Relaxed structures: OsB2

Films of OsB2 with (100) faces were cut to different thicknesses. Each has the bulk's composition, and bare surfaces. The in-plane lattice was held at the bulk's, and all atoms relaxed.

The (100) surface of OsB2 (Pmmn), 4.3 Å film, relaxed in PBE (VASP):
9
Lattice="4.7004 0 0 0 4.096 0 0 0 15.8882" pbc="T T F"
Os 2.35 0.634 6.637
B 1.49 2.603 6.56
B 3.21 2.603 6.56
B 0.892 1.484 7.944
B 3.808 1.484 7.944
Os 0 3.5 7.944
Os 2.35 0.634 9.251
B 1.49 2.603 9.328
B 3.21 2.603 9.328

The (100) surface of OsB2 (Pmmn), 5.8 Å film, relaxed in PBE (VASP):
12
Lattice="4.7004 0 0 0 4.096 0 0 0 17.3324" pbc="T T F"
B 1.497 2.533 6.57
B 3.203 2.533 6.57
Os 2.35 0.535 6.778
Os 0 3.464 7.753
B 0.9 1.47 7.935
B 3.8 1.47 7.935
B 1.45 2.626 9.398
B 3.25 2.626 9.398
Os 2.35 0.632 9.579
Os 0 3.561 10.555
B 0.853 1.563 10.762
B 3.847 1.563 10.762

The (100) surface of OsB2 (Pmmn), 7.2 Å film, relaxed in PBE (VASP):
15
Lattice="4.7004 0 0 0 4.096 0 0 0 18.7765" pbc="T T F"
B 1.488 2.597 6.549
B 3.212 2.597 6.549
Os 2.35 0.613 6.683
Os 0 3.502 7.844
B 0.904 1.495 7.914
B 3.796 1.495 7.914
Os 2.35 0.632 9.388
B 1.429 2.602 9.388
B 3.272 2.602 9.388
B 0.904 1.495 10.863
B 3.796 1.495 10.863
Os 0 3.502 10.932
Os 2.35 0.613 12.093
B 1.488 2.597 12.228
B 3.212 2.597 12.228

The (100) surface of OsB2 (Pmmn), 8.7 Å film, relaxed in PBE (VASP):
18
Lattice="4.7004 0 0 0 4.096 0 0 0 20.2206" pbc="T T F"
B 1.494 2.484 6.574
B 3.207 2.484 6.574
Os 2.35 0.491 6.77
Os 0 3.418 7.778
B 0.899 1.415 7.943
B 3.802 1.415 7.943
B 1.434 2.584 9.371
B 3.267 2.584 9.371
Os 2.35 0.607 9.517
Os 0 3.489 10.703
B 0.916 1.512 10.85
B 3.784 1.512 10.85
B 1.451 2.681 12.278
B 3.249 2.681 12.278
Os 2.35 0.679 12.443
Os 0 3.605 13.45
B 0.856 1.612 13.647
B 3.844 1.612 13.647
